Relaxed structures: InGa2As3

In InGa2As3, one Ga atom in 8 (site 2 of 2) was replaced by Si or Zn. All runs used one cell of 24 atoms, in which the atoms and the lattice relaxed.

InGa2As3 (P3m1), relaxed in PBE (VASP):
{"group": "P3m1", "cell": {"a": 4.172, "c": 10.242}, "sites": [["As", "1a", 0, 0, 0.2499], ["As", "1b", "1/3", "2/3", 0.5693], ["As", "1c", "2/3", "1/3", 0.9291], ["Ga", "1a", 0, 0, 0.0064], ["Ga", "1b", "1/3", "2/3", 0.327], ["In", "1c", "2/3", "1/3", 0.6684]]}

Si substituting for Ga (site 2 of 2) in InGa2As3 (P3m1), 1 in 8, relaxed in PBE (VASP):
{"group": "P3m1", "cell": {"a": 8.371, "c": 10.211}, "sites": [["As", "1a", 0, 0, 0.4389], ["As", "1b", "1/3", "2/3", 0.062], ["As", "1c", "2/3", "1/3", 0.7525], ["As", "3d", 0.003, 0.5015, 0.429], ["As", "3d", 0.1632, 0.3263, 0.748], ["As", "3d", 0.3321, 0.166, 0.0726], ["Ga", "1c", "2/3", "1/3", 0.9983], ["Ga", "3d", 0.1645, 0.329, 0.9948], ["Ga", "3d", 0.5023, 0.0045, 0.6713], ["In", "1b", "1/3", "2/3", 0.3245], ["In", "3d", 0.3347, 0.1673, 0.3343], ["Si", "1a", 0, 0, 0.674]]}

Zn substituting for Ga (site 2 of 2) in InGa2As3 (P3m1), 1 in 8, relaxed in PBE (VASP):
{"group": "P3m1", "cell": {"a": 8.303, "c": 10.264}, "sites": [["As", "1a", 0, 0, 0.4353], ["As", "1b", "1/3", "2/3", 0.0741], ["As", "1c", "2/3", "1/3", 0.7488], ["As", "3d", 0.1651, 0.3302, 0.7495], ["As", "3d", 0.3334, 0.1667, 0.0691], ["As", "3d", 0.5011, 0.0022, 0.4333], ["Ga", "1c", "2/3", "1/3", 0.9912], ["Ga", "3d", 0.0046, 0.5023, 0.6766], ["Ga", "3d", 0.168, 0.3359, 0.9906], ["In", "1b", "1/3", "2/3", 0.3331], ["In", "3d", 0.3298, 0.1649, 0.3282], ["Zn", "1a", 0, 0, 0.6756]]}
